Relaxed structures: NaGdO2

Biaxial strain was applied to NaGdO2 in the (001) plane. Positive strain is tensile. The atoms and the rest of the lattice relaxed, so that the only stress is the imposed one.

NaGdO2 (I41/amd), spin-polarized, relaxed in PBE:
{"group": "I4_1/amd", "origin": 2, "cell": {"a": 4.677, "c": 10.631}, "sites": [["Gd", "4a", 0, 0.25, 0.875], ["Na", "4b", 0, 0.25, 0.375], ["O", "8e", 0, 0.25, 0.0947]]}

NaGdO2 (I41/amd), +1% biaxial strain in the (001) plane, spin-polarized, relaxed in PBE:
{"group": "I4_1/amd", "origin": 2, "cell": {"a": 4.724, "c": 10.495}, "sites": [["Gd", "4a", 0, 0.25, 0.875], ["Na", "4b", 0, 0.25, 0.375], ["O", "8e", 0, 0.25, 0.0966]]}

NaGdO2 (I41/amd), +2% biaxial strain in the (001) plane, spin-polarized, relaxed in PBE:
{"group": "I4_1/amd", "origin": 2, "cell": {"a": 4.771, "c": 10.372}, "sites": [["Gd", "4a", 0, 0.25, 0.875], ["Na", "4b", 0, 0.25, 0.375], ["O", "8e", 0, 0.25, 0.0982]]}

NaGdO2 (I41/amd), +3% biaxial strain in the (001) plane, spin-polarized, relaxed in PBE:
{"group": "I4_1/amd", "origin": 2, "cell": {"a": 4.818, "c": 10.26}, "sites": [["Gd", "4a", 0, 0.25, 0.875], ["Na", "4b", 0, 0.25, 0.375], ["O", "8e", 0, 0.25, 0.0997]]}

NaGdO2 (I41/amd), +3% biaxial strain in the (001) plane, other dimensions held, spin-polarized, relaxed in PBE:
{"group": "I4_1/amd", "origin": 2, "cell": {"a": 4.818, "c": 10.631}, "sites": [["Gd", "4a", 0, 0.25, 0.875], ["Na", "4b", 0, 0.25, 0.375], ["O", "8e", 0, 0.25, 0.0943]]}
